Tetragonal Zr4Ta2BiSb from first principles

This crystal was built from Hf2NbSb (P4/mmm) by replacing Hf by Zr, then replacing Nb by Ta, then making a 1 + 1 superlattice of Sb and Bi (001) planes (on the ordered crystal's own axes).

VASP relaxed the cell in r2SCAN, with PBE PAW potentials (Zr_sv, Sb, Ta_pv, Bi_d), a 450 eV cutoff, Gaussian smearing of 0.1 eV. A copy was also relaxed with PBEsol (VASP), the machine-learned potential PET-MAD-S 1.6 and OFR2 (VASP).

Computing times, on virtual CPUs of a shared Intel Xeon server
Method | k-points | One run
r2SCAN (VASP) | 11×11×3 | not given
r2SCAN (GPAW) | 11×11×3 | 3.2 min on 8 CPUs
PBEsol (VASP) | 11×11×3 | not given
SCAN (VASP) | 11×11×3 | not given
OFR2 (VASP) | 11×11×3 | not given
PET-MAD-S 1.6 | n/a | under 1 s on 1 CPU
One run is the wall time to compute the 8-atom cell from scratch, at fixed geometry with those k-points, plus any analysis of its bands, orbitals and charges, which differs between methods.

OFR2 is an orbital-free form of r2SCAN, made for metals, which takes the density's Laplacian in place of the kinetic energy density. The density of states is a broadened average over interpolated bands, and can be 20% or more from the value at the Fermi level itself.

The crystal is tetragonal (P4/mmm). Its primitive cell in fractional coordinates:
a, b, c = 3.665, 3.665, 12.789 Å; α, β, γ = 90°, 90°, 90°
Ta 0.5 0.5 0.9965
Ta 0.5 0.5 0.5035
Bi 0.5 0.5 0.25
Sb 0.5 0.5 0.75
Zr 0 0 0.1191
Zr 0 0 0.6262
Zr 0 0 0.3809
Zr 0 0 0.8738

Method | Formation energy (eV/atom) | Volume per atom (Å³) | Bulk modulus (GPa) | Density of states within 0.4 eV of E_F (states/eV per atom)
r2SCAN | −0.281 | 21.48 | n/a | 0.62
PBEsol | −0.280 | 20.84 | n/a | 0.68
PET-MAD-S 1.6 | −0.284 | 21.67 | 107 | n/a
OFR2 | −0.275 | 21.04 | n/a | 0.66

It has no band gap in r2SCAN, and the states at the Fermi level are mainly Zr d and Ta d.

At 0 K, PET-MAD-S 1.6 finds no imaginary vibration in a supercell of 32 atoms.